Relaxed structures: FeCo4Pt5

Films of FeCo4Pt5 with (110) faces were cut to different thicknesses. Each has the bulk's composition, and bare surfaces. Indices refer to the conventional cell of the ordered crystal (Pmmm). On the tetragonal axes of the simpler crystal in which Fe and Co aren't told apart, (110) is of the type {101}. The in-plane lattice was held at the bulk's, and all atoms relaxed.

The (110) surface of FeCo4Pt5 (Pmmm), 4.3 Å film, spin-polarized, relaxed in r2SCAN:
20
Lattice="13.4641 0 0 0 4.591 0 0 0 15.1574" pbc="T T F"
Pt 4.044 0.796 6.44
Pt 6.732 0.757 6.433
Pt 9.42 0.796 6.44
Pt 1.356 0.885 6.468
Pt 12.108 0.885 6.468
Co 5.406 3.039 6.617
Co 8.058 3.039 6.617
Co 2.74 3.083 6.572
Co 10.724 3.083 6.572
Fe 0 3.157 6.56
Co 5.406 1.37 8.54
Co 8.058 1.37 8.54
Fe 0 1.252 8.598
Co 2.74 1.326 8.585
Co 10.724 1.326 8.585
Pt 1.356 3.524 8.689
Pt 12.108 3.524 8.689
Pt 4.044 3.614 8.718
Pt 9.42 3.614 8.718
Pt 6.732 3.652 8.725

The (110) surface of FeCo4Pt5 (Pmmm), 4.3 Å film, spin-polarized, relaxed in PBEsol:
20
Lattice="13.3278 0 0 0 4.5379 0 0 0 15.1574" pbc="T T F"
Pt 4.006 0.744 6.483
Pt 6.664 0.748 6.483
Pt 9.322 0.744 6.483
Pt 1.345 0.774 6.499
Pt 11.983 0.774 6.499
Co 5.342 2.943 6.611
Co 7.986 2.943 6.611
Fe 0 2.998 6.564
Co 2.72 2.951 6.608
Co 10.608 2.951 6.608
Co 2.72 1.408 8.549
Co 5.342 1.415 8.547
Co 7.986 1.415 8.547
Co 10.608 1.408 8.549
Fe 0 1.361 8.593
Pt 1.345 3.584 8.659
Pt 4.006 3.614 8.675
Pt 6.664 3.61 8.675
Pt 9.322 3.614 8.675
Pt 11.983 3.584 8.659

The (110) surface of FeCo4Pt5 (Pmmm), 6.5 Å film, spin-polarized, relaxed in r2SCAN:
30
Lattice="13.4641 0 0 0 4.591 0 0 0 17.3148" pbc="T T F"
Pt 4.043 0.736 6.504
Pt 6.732 0.704 6.477
Pt 9.422 0.736 6.504
Pt 1.367 0.81 6.513
Pt 12.097 0.81 6.513
Fe 0 3.047 6.529
Co 2.757 2.997 6.515
Co 10.708 2.997 6.515
Co 5.384 2.951 6.552
Co 8.08 2.951 6.552
Fe 0 1.409 8.657
Co 2.741 1.409 8.657
Co 5.426 1.409 8.657
Co 8.038 1.409 8.657
Co 10.723 1.409 8.657
Pt 1.369 3.705 8.657
Pt 4.051 3.705 8.657
Pt 6.732 3.705 8.657
Pt 9.413 3.705 8.657
Pt 12.096 3.705 8.657
Pt 1.367 2.008 10.802
Pt 12.097 2.008 10.802
Pt 4.043 2.083 10.811
Pt 6.732 2.115 10.838
Pt 9.422 2.083 10.811
Fe 0 4.362 10.786
Co 2.757 4.413 10.8
Co 10.708 4.413 10.8
Co 5.384 4.458 10.762
Co 8.08 4.458 10.762

The (110) surface of FeCo4Pt5 (Pmmm), 6.5 Å film, spin-polarized, relaxed in PBEsol:
30
Lattice="13.3278 0 0 0 4.5379 0 0 0 17.3148" pbc="T T F"
Pt 1.352 0.744 6.519
Pt 4.006 0.725 6.527
Pt 6.664 0.722 6.525
Pt 9.321 0.725 6.527
Pt 11.976 0.744 6.519
Fe 0 2.953 6.527
Co 2.71 2.923 6.569
Co 5.336 2.914 6.575
Co 7.992 2.914 6.575
Co 10.618 2.923 6.569
Fe 0 1.393 8.657
Co 2.682 1.393 8.657
Co 5.348 1.393 8.657
Co 7.98 1.393 8.657
Co 10.646 1.393 8.657
Pt 1.339 3.662 8.657
Pt 4.001 3.662 8.657
Pt 6.664 3.662 8.657
Pt 9.327 3.662 8.657
Pt 11.988 3.662 8.657
Co 2.71 4.4 10.746
Co 5.336 4.41 10.74
Co 7.992 4.41 10.74
Co 10.618 4.4 10.746
Pt 1.352 2.042 10.796
Pt 11.976 2.042 10.796
Pt 4.006 2.061 10.788
Pt 6.664 2.064 10.79
Pt 9.321 2.061 10.788
Fe 0 4.37 10.788

The (110) surface of FeCo4Pt5 (Pmmm), 8.6 Å film, spin-polarized, relaxed in r2SCAN:
40
Lattice="13.4641 0 0 0 4.591 0 0 0 19.4721" pbc="T T F"
Pt 6.732 0.647 6.444
Pt 4.043 0.692 6.484
Pt 9.421 0.692 6.484
Pt 1.363 0.788 6.509
Pt 12.101 0.788 6.509
Fe 0 3.039 6.468
Co 2.777 2.968 6.509
Co 10.687 2.968 6.509
Co 5.389 2.912 6.565
Co 8.075 2.912 6.565
Co 5.431 1.377 8.594
Co 8.033 1.377 8.594
Pt 1.364 3.611 8.594
Pt 12.1 3.611 8.594
Fe 0 1.324 8.69
Co 2.737 1.334 8.665
Co 10.727 1.334 8.665
Pt 4.054 3.678 8.667
Pt 6.732 3.69 8.675
Pt 9.41 3.678 8.667
Pt 4.054 2.141 10.805
Pt 6.732 2.129 10.797
Pt 9.41 2.141 10.805
Fe 0 4.495 10.782
Co 2.737 4.484 10.807
Co 10.727 4.484 10.807
Pt 1.364 2.208 10.878
Pt 12.1 2.208 10.878
Co 5.431 4.442 10.878
Co 8.033 4.442 10.878
Co 5.389 2.906 12.907
Co 8.075 2.906 12.907
Pt 1.363 0.439 12.964
Pt 12.101 0.439 12.964
Pt 4.043 0.535 12.988
Pt 9.421 0.535 12.988
Pt 6.732 0.58 13.028
Fe 0 2.779 13.004
Co 2.777 2.85 12.963
Co 10.687 2.85 12.963

The (110) surface of FeCo4Pt5 (Pmmm), 8.6 Å film, spin-polarized, relaxed in PBEsol:
40
Lattice="13.3278 0 0 0 4.5379 0 0 0 19.4721" pbc="T T F"
Pt 1.351 0.721 6.5
Pt 4.007 0.691 6.504
Pt 6.664 0.683 6.501
Pt 9.321 0.691 6.504
Pt 11.977 0.721 6.5
Fe 0 2.945 6.529
Co 2.716 2.902 6.591
Co 5.342 2.888 6.6
Co 7.986 2.888 6.6
Co 10.612 2.902 6.591
Fe 0 1.382 8.616
Co 2.689 1.411 8.583
Co 5.344 1.415 8.589
Co 7.984 1.415 8.589
Co 10.639 1.411 8.583
Pt 1.346 3.656 8.669
Pt 4.004 3.684 8.7
Pt 6.664 3.683 8.7
Pt 9.323 3.684 8.7
Pt 11.982 3.656 8.669
Pt 1.346 2.095 10.803
Pt 4.004 2.068 10.772
Pt 6.664 2.068 10.773
Pt 9.323 2.068 10.772
Pt 11.982 2.095 10.803
Co 2.689 4.34 10.889
Co 5.344 4.337 10.883
Co 7.984 4.337 10.883
Co 10.639 4.34 10.889
Fe 0 4.37 10.856
Fe 0 2.806 12.943
Co 2.716 2.849 12.881
Co 10.612 2.849 12.881
Co 5.342 2.863 12.872
Co 7.986 2.863 12.872
Pt 1.351 0.492 12.972
Pt 4.007 0.522 12.968
Pt 6.664 0.531 12.971
Pt 9.321 0.522 12.968
Pt 11.977 0.492 12.972
